Relaxed structures: Cu5Ge

Films of Cu5Ge with (100) faces were cut to different thicknesses. Each has the bulk's composition, and bare surfaces. The in-plane lattice was held at the bulk's, and all atoms relaxed.

The (100) surface of Cu5Ge (C2/m), 3.8 Å film, relaxed in r2SCAN:
6
Lattice="3.6835 0 0 0 5.1241 0 0 0 15.5935" pbc="T T F"
Cu 0 2.523 6.612
Cu 0 5.039 6.612
Ge 1.842 1.219 7.797
Cu 1.842 3.781 7.797
Cu 0 2.523 8.982
Cu 0 5.039 8.982

The (100) surface of Cu5Ge (C2/m), 3.8 Å film, relaxed in PBEsol:
6
Lattice="3.6642 0 0 0 5.1043 0 0 0 15.5935" pbc="T T F"
Cu 0 2.512 6.608
Cu 0 5.022 6.608
Ge 1.832 1.214 7.797
Cu 1.832 3.767 7.797
Cu 0 2.511 8.986
Cu 0 5.022 8.986

The (100) surface of Cu5Ge (C2/m), 7.6 Å film, relaxed in r2SCAN:
12
Lattice="3.6835 0 0 0 5.1241 0 0 0 19.4073" pbc="T T F"
Cu 0 2.507 6.655
Cu 0 4.993 6.749
Ge 1.842 1.178 7.585
Cu 1.842 3.755 7.803
Cu 0 2.5 9.083
Cu 0 4.992 9.254
Cu 1.842 1.228 10.153
Cu 1.842 3.719 10.324
Cu 0 2.464 11.604
Ge 0 5.042 11.823
Cu 1.842 1.226 12.658
Cu 1.842 3.712 12.752

The (100) surface of Cu5Ge (C2/m), 7.6 Å film, relaxed in PBEsol:
12
Lattice="3.6642 0 0 0 5.1043 0 0 0 19.4073" pbc="T T F"
Cu 0 2.514 6.659
Cu 0 4.991 6.742
Ge 1.832 1.19 7.603
Cu 1.832 3.756 7.808
Cu 0 2.49 9.088
Cu 0 4.977 9.244
Cu 1.832 1.218 10.163
Cu 1.832 3.706 10.319
Cu 0 2.44 11.599
Ge 0 5.006 11.804
Cu 1.832 1.204 12.665
Cu 1.832 3.681 12.748

The (100) surface of Cu5Ge (C2/m), 11.4 Å film, relaxed in r2SCAN:
18
Lattice="3.6835 0 0 0 5.1241 0 0 0 23.2211" pbc="T T F"
Cu 0 2.474 6.667
Cu 0 4.965 6.697
Ge 1.842 1.149 7.603
Cu 1.842 3.717 7.795
Cu 0 2.454 9.099
Cu 0 4.95 9.145
Cu 1.842 1.174 10.228
Cu 1.842 3.683 10.393
Cu 0 2.438 11.611
Ge 0 5 11.611
Cu 1.842 1.193 12.828
Cu 1.842 3.702 12.993
Cu 0 2.422 14.122
Cu 0 5.051 14.076
Cu 1.842 1.16 15.426
Ge 1.842 3.727 15.618
Cu 0 5.036 16.524
Cu 0 2.403 16.554

The (100) surface of Cu5Ge (C2/m), 11.4 Å film, relaxed in PBEsol:
18
Lattice="3.6642 0 0 0 5.1043 0 0 0 23.2211" pbc="T T F"
Cu 0 2.5 6.669
Cu 0 4.982 6.697
Ge 1.832 1.18 7.622
Cu 1.832 3.737 7.801
Cu 0 2.465 9.103
Cu 0 4.958 9.148
Cu 1.832 1.185 10.241
Cu 1.832 3.685 10.386
Cu 0 2.429 11.611
Ge 0 4.981 11.611
Cu 1.832 1.173 12.835
Cu 1.832 3.673 12.98
Cu 0 2.393 14.118
Cu 0 5.004 14.073
Cu 1.832 1.121 15.42
Ge 1.832 3.678 15.599
Cu 0 4.98 16.524
Cu 0 2.358 16.552

The (100) surface of Cu5Ge (C2/m), 15.3 Å film, relaxed in r2SCAN:
24
Lattice="3.6835 0 0 0 5.1241 0 0 0 27.0348" pbc="T T F"
Cu 0 2.501 6.665
Cu 0 4.989 6.7
Ge 1.842 1.164 7.596
Cu 1.842 3.727 7.799
Cu 0 2.411 9.094
Cu 0 4.91 9.151
Cu 1.842 1.12 10.225
Cu 1.842 3.621 10.38
Cu 0 2.361 11.616
Ge 0 4.937 11.619
Cu 1.842 1.14 12.831
Cu 1.842 3.638 12.915
Cu 0 5.02 14.12
Cu 0 2.394 14.204
Cu 1.842 1.173 15.419
Ge 1.842 3.721 15.416
Cu 0 5.036 16.655
Cu 0 2.414 16.81
Cu 1.842 1.122 17.941
Cu 1.842 3.748 17.884
Cu 0 4.931 19.235
Ge 0 2.369 19.439
Cu 1.842 3.669 20.334
Cu 1.842 1.033 20.37

The (100) surface of Cu5Ge (C2/m), 15.3 Å film, relaxed in PBEsol:
24
Lattice="3.6642 0 0 0 5.1043 0 0 0 27.0348" pbc="T T F"
Cu 0 2.511 6.676
Cu 0 4.99 6.71
Ge 1.832 1.182 7.623
Cu 1.832 3.734 7.816
Cu 0 2.42 9.107
Cu 0 4.914 9.162
Cu 1.832 1.134 10.242
Cu 1.832 3.627 10.382
Cu 0 2.364 11.62
Ge 0 4.93 11.625
Cu 1.832 1.138 12.84
Cu 1.832 3.63 12.913
Cu 0 4.994 14.122
Cu 0 2.382 14.194
Cu 1.832 1.156 15.415
Ge 1.832 3.695 15.41
Cu 0 4.997 16.653
Cu 0 2.387 16.793
Cu 1.832 1.1 17.928
Cu 1.832 3.71 17.873
Cu 0 4.891 19.219
Ge 0 2.339 19.412
Cu 1.832 3.634 20.325
Cu 1.832 1.009 20.358
